Relaxed structures: Y2Sc2AlPN4

One point defect at a time was put into Y2Sc2AlPN4: N vacancy (next to 4 Sc); Sc vacancy (6-fold site); Y vacancy (site 2 of 2). The perfect cell has 30 atoms. Its lattice was held, and the atoms relaxed.

Y2Sc2AlPN4 (Imm2), relaxed in PBEsol (VASP):
{"group": "Imm2", "cell": {"a": 3.429, "b": 4.539, "c": 18.324}, "sites": [["Al", "2a", 0, 0, 0.0384], ["N", "2b", 0, 0.5, 0.1947], ["N", "2b", 0, 0.5, 0.3693], ["N", "2b", 0, 0.5, 0.5977], ["N", "2b", 0, 0.5, 0.7971], ["P", "2b", 0, 0.5, 0.9899], ["Sc", "2a", 0, 0, 0.3827], ["Sc", "2a", 0, 0, 0.8057], ["Y", "2a", 0, 0, 0.2123], ["Y", "2a", 0, 0, 0.6124]]}

A neutral Sc vacancy (6-fold site) in Y2Sc2AlPN4 (Imm2), 30-atom cell, spin-polarized, relaxed in PBEsol (VASP):
29
Lattice="3.4293 4.5393 0 6.8587 -4.5393 0 1.7147 2.2697 -9.1621" pbc="T T T"
Al 8.509 -2.279 -8.519
Al 5.208 2.279 -8.519
Al 8.573 2.27 -8.451
N 3.429 2.27 -7.565
N 6.886 2.286 -7.419
N 10.261 2.253 -7.419
Y 10.266 0 -7.096
Y 6.881 4.539 -7.096
Y 6.859 0 -6.892
N 5.144 4.539 -5.72
N 5.098 -0.003 -5.515
N 8.62 0.003 -5.515
Y 1.739 2.238 -5.258
Y 5.12 2.301 -5.258
Y 8.573 2.27 -5.033
N 6.985 -2.311 -3.79
N 6.733 2.311 -3.79
N 3.429 2.27 -3.727
Sc 3.507 0.017 -3.489
Sc 10.211 -0.017 -3.489
Sc 6.859 0 -3.406
N 1.715 0 -2.403
N 8.561 -0.311 -2.346
N 5.157 0.311 -2.346
Sc 8.468 -2.355 -2.164
Sc 5.249 2.355 -2.164
P 3.985 -2.269 -0.34
P 6.303 -2.271 -0.34
P 3.429 2.27 -0.21

A neutral Y vacancy (site 2 of 2) in Y2Sc2AlPN4 (Imm2), 30-atom cell, spin-polarized, relaxed in PBEsol (VASP):
29
Lattice="3.4293 4.5393 0 6.8587 -4.5393 0 1.7147 2.2697 -9.1621" pbc="T T T"
Al 8.545 -2.288 -8.475
Al 5.172 2.288 -8.475
Al 8.573 2.27 -8.238
N 3.429 2.27 -7.522
N 10.346 2.244 -7.448
N 6.8 2.295 -7.448
Y 10.242 0.01 -7.02
Y 6.905 4.529 -7.02
Y 6.859 0 -6.788
N 5.144 4.539 -5.624
N 8.626 -0.121 -5.497
N 5.091 0.121 -5.497
Y 8.514 -2.305 -5.251
Y 5.203 2.305 -5.251
N 3.429 2.27 -3.676
N 7.003 -2.278 -3.595
Sc 3.463 -0.001 -3.636
Sc 6.859 0 -3.613
Sc 10.255 0.001 -3.636
N 6.715 2.278 -3.595
Sc 5.144 -2.27 -2.575
N 5.137 -0.034 -2.476
N 8.58 0.034 -2.476
N 1.715 0 -2.421
Sc 1.694 2.224 -2.188
Sc 5.164 2.315 -2.188
P 3.941 -2.301 -0.175
P 6.347 -2.238 -0.175
P 3.429 2.27 -0.181
